Relaxed structures: PoTeSe4

Shear strain was applied to PoTeSe4 between [100] and [010]. The strain is the decrease of the right angle between them, in hundredths of a radian. Indices refer to the conventional cell of the ordered crystal (P2/m). On the hexagonal axes of the simpler crystal in which Te and Po aren't told apart, [010] is of the type <11-20> and [100] is of the type <10-10>. Only the atoms relaxed in the strained cells.

PoTeSe4 (P2/m), relaxed in optB88-vdW (VASP):
{"group": "P2/m", "cell": {"a": 7.008, "b": 4.055, "c": 12.482, "beta": 100.55}, "sites": [["Po", "1e", 0.5, 0.5, 0], ["Po", "1f", 0, 0.5, 0.5], ["Se", "2m", 0.1272, 0, 0.3607], ["Se", "2m", 0.282, 0, 0.8602], ["Se", "2n", 0.2054, 0.5, 0.1376], ["Se", "2n", 0.3848, 0.5, 0.638], ["Te", "1a", 0, 0, 0], ["Te", "1g", 0.5, 0, 0.5]]}

PoTeSe4 (P2/m), relaxed in BEEF-vdW (VASP):
{"group": "P2/m", "cell": {"a": 7.047, "b": 4.076, "c": 13.505, "beta": 99.78}, "sites": [["Po", "1e", 0.5, 0.5, 0], ["Po", "1f", 0, 0.5, 0.5], ["Se", "2m", 0.1318, 0, 0.3726], ["Se", "2m", 0.2853, 0, 0.8724], ["Se", "2n", 0.2007, 0.5, 0.1258], ["Se", "2n", 0.3812, 0.5, 0.626], ["Te", "1a", 0, 0, 0], ["Te", "1g", 0.5, 0, 0.5]]}

PoTeSe4 (P2/m), relaxed in r2SCAN+D4 (VASP):
{"group": "P2/m", "cell": {"a": 6.917, "b": 4.001, "c": 12.665, "beta": 100.3}, "sites": [["Po", "1e", 0.5, 0.5, 0], ["Po", "1f", 0, 0.5, 0.5], ["Se", "2m", 0.1288, 0, 0.3652], ["Se", "2m", 0.2828, 0, 0.8649], ["Se", "2n", 0.2037, 0.5, 0.1331], ["Se", "2n", 0.3836, 0.5, 0.6336], ["Te", "1a", 0, 0, 0], ["Te", "1g", 0.5, 0, 0.5]]}

PoTeSe4 (P2/m), +1.8% shear strain between [100] and [010], relaxed in r2SCAN+D3(BJ) (our DFT code):
{"group": "P-1", "cell": {"a": 3.998, "b": 6.917, "c": 12.598, "alpha": 79.61, "beta": 89.81, "gamma": 88.97}, "sites": [["Po", "1e", 0.5, 0.5, 0], ["Po", "1f", 0.5, 0, 0.5], ["Se", "2i", 0.0035, 0.871, 0.3643], ["Se", "2i", 0.0039, 0.282, 0.1361], ["Se", "2i", 0.4963, 0.204, 0.866], ["Se", "2i", 0.4967, 0.6156, 0.6343], ["Te", "1a", 0, 0, 0], ["Te", "1g", 0, 0.5, 0.5]]}

PoTeSe4 (P2/m), +1.8% shear strain between [100] and [010], relaxed in rVV10 (our DFT code):
{"group": "P-1", "cell": {"a": 4.102, "b": 7.086, "c": 12.362, "alpha": 79.22, "beta": 89.81, "gamma": 88.97}, "sites": [["Po", "1e", 0.5, 0.5, 0], ["Po", "1f", 0.5, 0, 0.5], ["Se", "2i", 0.0035, 0.8732, 0.3587], ["Se", "2i", 0.0039, 0.2811, 0.1419], ["Se", "2i", 0.4965, 0.2058, 0.8606], ["Se", "2i", 0.497, 0.6142, 0.64], ["Te", "1a", 0, 0, 0], ["Te", "1g", 0, 0.5, 0.5]]}

PoTeSe4 (P2/m), +1.8% shear strain between [100] and [010], relaxed in LDA (CP2K):
{"group": "P-1", "cell": {"a": 4.0, "b": 6.909, "c": 11.887, "alpha": 79.05, "beta": 89.8, "gamma": 88.97}, "sites": [["Po", "1e", 0.5, 0.5, 0], ["Po", "1f", 0.5, 0, 0.5], ["Se", "2i", 0.0035, 0.8737, 0.3552], ["Se", "2i", 0.0037, 0.2791, 0.1455], ["Se", "2i", 0.4963, 0.2064, 0.8573], ["Se", "2i", 0.4966, 0.6124, 0.6432], ["Te", "1a", 0, 0, 0], ["Te", "1g", 0, 0.5, 0.5]]}

PoTeSe4 (P2/m), +3.6% shear strain between [100] and [010], relaxed in r2SCAN+D3(BJ) (our DFT code):
{"group": "P-1", "cell": {"a": 3.998, "b": 6.917, "c": 12.598, "alpha": 79.61, "beta": 89.63, "gamma": 87.94}, "sites": [["Po", "1e", 0.5, 0.5, 0], ["Po", "1f", 0.5, 0, 0.5], ["Se", "2i", 0.0069, 0.8711, 0.364], ["Se", "2i", 0.0079, 0.2817, 0.1361], ["Se", "2i", 0.492, 0.2038, 0.8659], ["Se", "2i", 0.4936, 0.6162, 0.6343], ["Te", "1a", 0, 0, 0], ["Te", "1g", 0, 0.5, 0.5]]}

PoTeSe4 (P2/m), +3.6% shear strain between [100] and [010], relaxed in rVV10 (our DFT code):
{"group": "P-1", "cell": {"a": 4.103, "b": 7.087, "c": 12.362, "alpha": 79.22, "beta": 89.61, "gamma": 87.94}, "sites": [["Po", "1e", 0.5, 0.5, 0], ["Po", "1f", 0.5, 0, 0.5], ["Se", "2i", 0.0067, 0.8731, 0.3588], ["Se", "2i", 0.0074, 0.281, 0.1419], ["Se", "2i", 0.4925, 0.2059, 0.8606], ["Se", "2i", 0.4936, 0.6144, 0.64], ["Te", "1a", 0, 0, 0], ["Te", "1g", 0, 0.5, 0.5]]}

PoTeSe4 (P2/m), +3.6% shear strain between [100] and [010], relaxed in LDA (CP2K):
{"group": "P-1", "cell": {"a": 4.001, "b": 6.91, "c": 11.887, "alpha": 79.05, "beta": 89.61, "gamma": 87.94}, "sites": [["Po", "1e", 0.5, 0.5, 0], ["Po", "1f", 0.5, 0, 0.5], ["Se", "2i", 0.0071, 0.8736, 0.3552], ["Se", "2i", 0.0075, 0.279, 0.1454], ["Se", "2i", 0.4927, 0.2065, 0.8573], ["Se", "2i", 0.4932, 0.6127, 0.6432], ["Te", "1a", 0, 0, 0], ["Te", "1g", 0, 0.5, 0.5]]}

PoTeSe4 (P2/m), +5.4% shear strain between [100] and [010], relaxed in r2SCAN+D3(BJ) (our DFT code):
{"group": "P-1", "cell": {"a": 3.999, "b": 6.919, "c": 12.598, "alpha": 79.6, "beta": 89.44, "gamma": 86.91}, "sites": [["Po", "1e", 0.5, 0.5, 0], ["Po", "1f", 0.5, 0, 0.5], ["Se", "2i", 0.0108, 0.8708, 0.3642], ["Se", "2i", 0.0115, 0.2817, 0.1362], ["Se", "2i", 0.4885, 0.2045, 0.8661], ["Se", "2i", 0.4897, 0.6159, 0.6344], ["Te", "1a", 0, 0, 0], ["Te", "1g", 0, 0.5, 0.5]]}

PoTeSe4 (P2/m), +5.4% shear strain between [100] and [010], relaxed in rVV10 (our DFT code):
{"group": "P-1", "cell": {"a": 4.104, "b": 7.088, "c": 12.362, "alpha": 79.22, "beta": 89.42, "gamma": 86.91}, "sites": [["Po", "1e", 0.5, 0.5, 0], ["Po", "1f", 0.5, 0, 0.5], ["Se", "2i", 0.0104, 0.8729, 0.3585], ["Se", "2i", 0.0118, 0.2811, 0.1418], ["Se", "2i", 0.4895, 0.2062, 0.8608], ["Se", "2i", 0.4911, 0.6145, 0.6401], ["Te", "1a", 0, 0, 0], ["Te", "1g", 0, 0.5, 0.5]]}

PoTeSe4 (P2/m), +5.4% shear strain between [100] and [010], relaxed in optB88-vdW (VASP):
{"group": "P-1", "cell": {"a": 4.056, "b": 7.013, "c": 12.486, "alpha": 79.45, "beta": 89.43, "gamma": 86.91}, "sites": [["Po", "1e", 0.5, 0.5, 0], ["Po", "1f", 0.5, 0, 0.5], ["Se", "2i", 0.0102, 0.8723, 0.3608], ["Se", "2i", 0.0117, 0.2819, 0.1398], ["Se", "2i", 0.4883, 0.2059, 0.8626], ["Se", "2i", 0.4902, 0.6157, 0.638], ["Te", "1a", 0, 0, 0], ["Te", "1g", 0, 0.5, 0.5]]}

PoTeSe4 (P2/m), +5.4% shear strain between [100] and [010], relaxed in BEEF-vdW (VASP):
{"group": "P-1", "cell": {"a": 4.078, "b": 7.05, "c": 13.476, "alpha": 80.21, "beta": 89.47, "gamma": 86.91}, "sites": [["Po", "1e", 0.5, 0.5, 0], ["Po", "1f", 0.5, 0, 0.5], ["Se", "2i", 0.0109, 0.868, 0.3723], ["Se", "2i", 0.0109, 0.2851, 0.1279], ["Se", "2i", 0.4895, 0.2012, 0.874], ["Se", "2i", 0.49, 0.6191, 0.6262], ["Te", "1a", 0, 0, 0], ["Te", "1g", 0, 0.5, 0.5]]}

PoTeSe4 (P2/m), +5.4% shear strain between [100] and [010], relaxed in r2SCAN+D4 (VASP):
{"group": "P-1", "cell": {"a": 4.001, "b": 6.919, "c": 12.664, "alpha": 79.7, "beta": 89.45, "gamma": 86.91}, "sites": [["Po", "1e", 0.5, 0.5, 0], ["Po", "1f", 0.5, 0, 0.5], ["Se", "2i", 0.0111, 0.2826, 0.1353], ["Se", "2i", 0.0113, 0.8709, 0.365], ["Se", "2i", 0.4889, 0.2041, 0.8669], ["Se", "2i", 0.4895, 0.6168, 0.6334], ["Te", "1a", 0, 0, 0], ["Te", "1g", 0, 0.5, 0.5]]}

PoTeSe4 (P2/m), +5.4% shear strain between [100] and [010], relaxed in LDA (CP2K):
{"group": "P-1", "cell": {"a": 4.002, "b": 6.911, "c": 11.887, "alpha": 79.05, "beta": 89.41, "gamma": 86.91}, "sites": [["Po", "1e", 0.5, 0.5, 0], ["Po", "1f", 0.5, 0, 0.5], ["Se", "2i", 0.0095, 0.8737, 0.3551], ["Se", "2i", 0.0112, 0.2788, 0.1454], ["Se", "2i", 0.4882, 0.2064, 0.8573], ["Se", "2i", 0.4892, 0.6129, 0.6431], ["Te", "1a", 0, 0, 0], ["Te", "1g", 0, 0.5, 0.5]]}
